Crystal record: Cs5Rb6NaO12 (Pmm2)

This crystal was modelled from RbO (Immm) by making a 3 + 3 superlattice of Rb and Cs (001) planes, then replacing 16.7% of the Cs by Na in an ordered pattern.

How was it computed?
VASP relaxed the cell in r2SCAN, with PBE PAW potentials (O, Na_pv, Rb_sv, Cs_sv), a 520 eV cutoff, Gaussian smearing of 0.02 eV. That geometry also served for the hybrid HSE06@PBE (GPAW).

Computing times, on virtual CPUs of a shared server
Method | k-points | One run
r2SCAN (VASP) | 5×3×1 | not given
r2SCAN (GPAW) | 5×3×1 | 67 min on 8 CPUs
HSE06@PBE (GPAW) | 3×2×1 | 5.8 min on 8 CPUs
One run is the wall time to compute the 24-atom cell from scratch, at fixed geometry with those k-points, plus any analysis of its bands, orbitals and charges, which differs between methods.

A machine-learned potential finds that this structure, once disturbed, distorts and gains at least 9 meV per atom. In r2SCAN, the conduction edge lies off the points of symmetry and was only roughly located, which at times puts the electron mass 10% or more off.

Where are the atoms?
The crystal is orthorhombic (Pmm2). Its primitive cell in POSCAR format:
Cs5Rb6NaO12
1.0
4.1337 0 0
0 6.2662 0
0 0 21.8904
O Na Cs Rb
12 1 5 6
Direct
0 0.3791 0.985
0 0.3799 0.332
0 0.3785 0.6689
0.5 0.8787 0.1567
0.5 0.8792 0.5115
0.5 0.8786 0.8312
0 0.6209 0.985
0 0.6201 0.332
0 0.6215 0.6689
0.5 0.1213 0.1567
0.5 0.1208 0.5115
0.5 0.1214 0.8312
0 0 0.1088
0 0 0.4269
0.5 0.5 0.2433
0.5 0.5 0.0685
0.5 0.5 0.4204
0 0 0.2517
0 0 0.7553
0.5 0.5 0.5908
0.5 0.5 0.9066
0.5 0.5 0.7487
0 0 0.5931
0 0 0.9157

What does the calculation predict?
Property | Method and value
Band gap (eV) | r2SCAN gives 1.71, HSE06@PBE gives 2.95
Formation energy (eV/atom) | r2SCAN gives −1.142
Volume per atom (Å³) | r2SCAN gives 23.63
Harmonic-mean electron mass (m_e) | r2SCAN gives 0.900

In r2SCAN the gap is nearly direct in this ordered cell; the valence edge is mainly O p. The machine-learned potential MACE-MPA-0 disagrees on the volume per atom, giving 25.49 Å³.

What is known of its stability?
At 0 K, the machine-learned potential MACE-MPA-0 finds it unstable, with imaginary vibration at the zone centre (down to 30i cm⁻¹).